Trigonal TiNbCGe from first principles

This crystal was modelled from TaNbCSi (R3m; itself made from TaNbC2 by substitution) by replacing Ta by Ti, then replacing Si by Ge.

VASP relaxed the cell in PBEsol, with PBE PAW potentials (C, Ti_sv, Ge_d, Nb_sv), a 520 eV cutoff, Gaussian smearing of 0.1 eV. A copy was also relaxed with the machine-learned potential PET-MAD-S 1.6.

Computing times, on virtual CPUs of a shared server
Method | k-points | One run
PBEsol (VASP) | 13×13×13 | 2.4 min on 1 CPU
MS2 (VASP) | 13×13×13 | 3.1 min on 4 CPUs
PET-MAD-S 1.6 | n/a | under 1 s on 1 CPU
One run is the wall time to compute the 4-atom cell from scratch, at fixed geometry with those k-points, plus any analysis of its bands, orbitals and charges, which differs between methods.

The density of states is a broadened average over interpolated bands, and can be 20% or more from the value at the Fermi level itself. The formation energy's elemental references include diamond-cubic C. The Fermi velocity is from interpolated bands, which at times puts it 10 to 20% too low.

data_TiNbCGe
_symmetry_space_group_name_H-M 'R3m'
_symmetry_Int_Tables_number 160
_cell_length_a 3.084
_cell_length_b 3.084
_cell_length_c 19.96
_cell_angle_alpha 90
_cell_angle_beta 90
_cell_angle_gamma 120
loop_
_atom_site_label
_atom_site_fract_x
_atom_site_fract_y
_atom_site_fract_z
C1 0 0 0.2532
Ge1 0 0 0.7483
Nb1 0 0 0.5238
Ti1 0 0 0.9747

Property | PBEsol | PET-MAD-S 1.6
Formation energy (eV/atom) | −0.684 | −0.717
Volume per atom (Å³) | 13.70 | 13.87
Bulk modulus (GPa) | n/a | 145
Density of states at E_F (states/eV per atom) | 0.57 | n/a
Mean Fermi velocity (10⁵ m/s) | 4.3 | n/a

It has no band gap in PBEsol, and the states at the Fermi level are mainly Ti d and Nb d.

At 0 K, PET-MAD-S 1.6 finds no imaginary vibration in a supercell of 16 atoms.